Relaxed structures: Cs2RbAlCl6

One point defect at a time was put into Cs2RbAlCl6: Cl interstitial; Rb interstitial. The perfect cell has 30 atoms. Its lattice was held, and the atoms relaxed.

Cs2RbAlCl6 (Fm-3m), relaxed in HSE06:
{"group": "Fm-3m", "cell": {"a": 10.919}, "sites": [["Al", "4b", 0, 0, 0.5], ["Cl", "24e", 0, 0, 0.2862], ["Cs", "8c", 0.25, 0.25, 0.25], ["Rb", "4a", 0, 0, 0]]}

Cs2RbAlCl6 (Fm-3m), relaxed in r2SCAN+rVV10:
{"group": "Fm-3m", "cell": {"a": 10.732}, "sites": [["Al", "4b", 0, 0, 0.5], ["Cl", "24e", 0, 0, 0.2833], ["Cs", "8c", 0.25, 0.25, 0.25], ["Rb", "4a", 0, 0, 0]]}

A neutral Cl interstitial in Cs2RbAlCl6 (Fm-3m), 30-atom cell, spin-polarized, relaxed in HSE06:
{"group": "C2/m", "cell": {"a": 10.919, "b": 10.919, "c": 17.264, "beta": 108.43}, "sites": [["Al", "2d", 0, 0.5, 0.5], ["Al", "4i", 0.1282, 0, 0.8173], ["Cl", "2b", 0, 0.5, 0], ["Cl", "4h", 0, 0.286, 0.5], ["Cl", "4i", 0.0191, 0, 0.6805], ["Cl", "4i", 0.0732, 0, 0.1581], ["Cl", "4i", 0.0838, 0.5, 0.6426], ["Cl", "4i", 0.1787, 0.5, 0.2092], ["Cl", "4i", 0.2082, 0.5, 0.4903], ["Cl", "4i", 0.2312, 0, 0.9633], ["Cl", "8j", 0.1298, 0.2125, 0.8232], ["Cs", "4g", 0, 0.2031, 0], ["Cs", "8j", 0.1911, 0.2462, 0.3406], ["Rb", "2c", 0, 0, 0.5], ["Rb", "4i", 0.1255, 0.5, 0.8369]]}

A neutral Cl interstitial in Cs2RbAlCl6 (Fm-3m), 30-atom cell, spin-polarized, relaxed in PBEsol:
{"group": "C2/m", "cell": {"a": 10.746, "b": 10.746, "c": 16.991, "beta": 108.43}, "sites": [["Al", "2d", 0, 0.5, 0.5], ["Al", "4i", 0.1244, 0, 0.8164], ["Cl", "2b", 0, 0.5, 0], ["Cl", "4h", 0, 0.2835, 0.5], ["Cl", "4i", 0.0115, 0, 0.6784], ["Cl", "4i", 0.0786, 0, 0.1573], ["Cl", "4i", 0.0852, 0.5, 0.6448], ["Cl", "4i", 0.1806, 0.5, 0.2114], ["Cl", "4i", 0.2106, 0.5, 0.4899], ["Cl", "4i", 0.2284, 0, 0.9638], ["Cl", "8j", 0.1261, 0.2151, 0.8222], ["Cs", "4g", 0, 0.204, 0], ["Cs", "8j", 0.1936, 0.2467, 0.3412], ["Rb", "2c", 0, 0, 0.5], ["Rb", "4i", 0.1223, 0.5, 0.8386]]}

A neutral Cl interstitial in Cs2RbAlCl6 (Fm-3m), 30-atom cell, spin-polarized, relaxed in r2SCAN:
{"group": "C2/m", "cell": {"a": 10.845, "b": 10.845, "c": 17.147, "beta": 108.43}, "sites": [["Al", "2d", 0, 0.5, 0.5], ["Al", "4i", 0.1283, 0, 0.817], ["Cl", "2b", 0, 0.5, 0], ["Cl", "4h", 0, 0.2847, 0.5], ["Cl", "4i", 0.0211, 0, 0.6794], ["Cl", "4i", 0.0763, 0, 0.1603], ["Cl", "4i", 0.0794, 0.5, 0.6442], ["Cl", "4i", 0.1758, 0.5, 0.2077], ["Cl", "4i", 0.2115, 0.5, 0.4937], ["Cl", "4i", 0.2279, 0, 0.964], ["Cl", "8j", 0.1306, 0.2141, 0.8232], ["Cs", "4g", 0, 0.2038, 0], ["Cs", "8j", 0.1909, 0.2473, 0.3406], ["Rb", "2c", 0, 0, 0.5], ["Rb", "4i", 0.1264, 0.5, 0.8388]]}

A neutral Cl interstitial in Cs2RbAlCl6 (Fm-3m), 30-atom cell, spin-polarized, relaxed in r2SCAN+rVV10:
{"group": "C2/m", "cell": {"a": 10.732, "b": 10.732, "c": 16.968, "beta": 108.43}, "sites": [["Al", "2d", 0, 0.5, 0.5], ["Al", "4i", 0.1291, 0, 0.8173], ["Cl", "2b", 0, 0.5, 0], ["Cl", "4h", 0, 0.2833, 0.5], ["Cl", "4i", 0.0222, 0, 0.6787], ["Cl", "4i", 0.0782, 0, 0.1615], ["Cl", "4i", 0.0792, 0.5, 0.6456], ["Cl", "4i", 0.1732, 0.5, 0.2074], ["Cl", "4i", 0.2131, 0.5, 0.4941], ["Cl", "4i", 0.2275, 0, 0.9651], ["Cl", "8j", 0.1322, 0.2157, 0.8236], ["Cs", "4g", 0, 0.2039, 0], ["Cs", "8j", 0.1902, 0.2482, 0.3406], ["Rb", "2c", 0, 0, 0.5], ["Rb", "4i", 0.1276, 0.5, 0.8397]]}

A neutral Rb interstitial in Cs2RbAlCl6 (Fm-3m), 30-atom cell, spin-polarized, relaxed in HSE06:
{"group": "C2", "cell": {"a": 33.653, "b": 7.721, "c": 7.721, "beta": 103.26}, "sites": [["Al", "2a", 0, 0.1649, 0], ["Al", "4c", 0.1734, 0.6637, 0.6905], ["Cl", "4c", 0.0306, 0.3986, 0.8292], ["Cl", "4c", 0.0309, 0.93, 0.8285], ["Cl", "4c", 0.0673, 0.1647, 0.2404], ["Cl", "4c", 0.1031, 0.6634, 0.6077], ["Cl", "4c", 0.1729, 0.8743, 0.9112], ["Cl", "4c", 0.1729, 0.4532, 0.9112], ["Cl", "4c", 0.1753, 0.8796, 0.4798], ["Cl", "4c", 0.1754, 0.4479, 0.4798], ["Cl", "4c", 0.2438, 0.6638, 0.7671], ["Cs", "4c", 0.0924, 0.664, 0.125], ["Cs", "4c", 0.11, 0.1639, 0.6672], ["Cs", "4c", 0.2485, 0.6639, 0.2489], ["Rb", "2b", 0, 0.1644, 0.5], ["Rb", "2b", 0, 0.6644, 0.5], ["Rb", "4c", 0.1593, 0.1638, 0.185]]}

A neutral Rb interstitial in Cs2RbAlCl6 (Fm-3m), 30-atom cell, spin-polarized, relaxed in PBEsol:
{"group": "C2", "cell": {"a": 33.122, "b": 7.599, "c": 7.599, "beta": 103.26}, "sites": [["Al", "2a", 0, 0.1646, 0], ["Al", "4c", 0.174, 0.6637, 0.6911], ["Cl", "4c", 0.0321, 0.3992, 0.8318], ["Cl", "4c", 0.0322, 0.9293, 0.8319], ["Cl", "4c", 0.0667, 0.1652, 0.2447], ["Cl", "4c", 0.1025, 0.6635, 0.6094], ["Cl", "4c", 0.1739, 0.8765, 0.9153], ["Cl", "4c", 0.174, 0.4509, 0.9153], ["Cl", "4c", 0.1756, 0.8825, 0.4773], ["Cl", "4c", 0.1756, 0.4452, 0.4773], ["Cl", "4c", 0.2455, 0.664, 0.7669], ["Cs", "4c", 0.0947, 0.6637, 0.1265], ["Cs", "4c", 0.1102, 0.1639, 0.6694], ["Cs", "4c", 0.249, 0.6638, 0.2494], ["Rb", "2b", 0, 0.1642, 0.5], ["Rb", "2b", 0, 0.6643, 0.5], ["Rb", "4c", 0.1576, 0.1638, 0.1818]]}

A neutral Rb interstitial in Cs2RbAlCl6 (Fm-3m), 30-atom cell, spin-polarized, relaxed in r2SCAN:
{"group": "C2", "cell": {"a": 33.426, "b": 7.668, "c": 7.668, "beta": 103.26}, "sites": [["Al", "2a", 0, 0.1648, 0], ["Al", "4c", 0.1741, 0.6638, 0.6901], ["Cl", "4c", 0.0316, 0.4003, 0.8315], ["Cl", "4c", 0.0318, 0.928, 0.8311], ["Cl", "4c", 0.0671, 0.1648, 0.2437], ["Cl", "4c", 0.1029, 0.6638, 0.6144], ["Cl", "4c", 0.1747, 0.8811, 0.4761], ["Cl", "4c", 0.1747, 0.4465, 0.4761], ["Cl", "4c", 0.1749, 0.452, 0.9134], ["Cl", "4c", 0.1749, 0.8757, 0.9133], ["Cl", "4c", 0.2452, 0.6638, 0.7596], ["Cs", "4c", 0.0942, 0.6639, 0.1298], ["Cs", "4c", 0.1099, 0.1638, 0.6711], ["Cs", "4c", 0.2493, 0.6638, 0.2526], ["Rb", "2b", 0, 0.1641, 0.5], ["Rb", "2b", 0, 0.6642, 0.5], ["Rb", "4c", 0.1578, 0.1638, 0.1794]]}

A neutral Rb interstitial in Cs2RbAlCl6 (Fm-3m), 30-atom cell, spin-polarized, relaxed in r2SCAN+rVV10:
{"group": "C2", "cell": {"a": 33.077, "b": 7.588, "c": 7.588, "beta": 103.26}, "sites": [["Al", "2a", 0, 0.1654, 0], ["Al", "4c", 0.1748, 0.6637, 0.6894], ["Cl", "4c", 0.0324, 0.4019, 0.8337], ["Cl", "4c", 0.0327, 0.9265, 0.8329], ["Cl", "4c", 0.0669, 0.1653, 0.2469], ["Cl", "4c", 0.1028, 0.6634, 0.6166], ["Cl", "4c", 0.1746, 0.8829, 0.4729], ["Cl", "4c", 0.1747, 0.4447, 0.4728], ["Cl", "4c", 0.1762, 0.8767, 0.9148], ["Cl", "4c", 0.1763, 0.4506, 0.9148], ["Cl", "4c", 0.2464, 0.6639, 0.7546], ["Cs", "4c", 0.0952, 0.664, 0.1337], ["Cs", "4c", 0.1102, 0.1638, 0.6732], ["Cs", "4c", 0.2496, 0.6637, 0.2558], ["Rb", "2b", 0, 0.1643, 0.5], ["Rb", "2b", 0, 0.6643, 0.5], ["Rb", "4c", 0.1561, 0.1637, 0.1741]]}
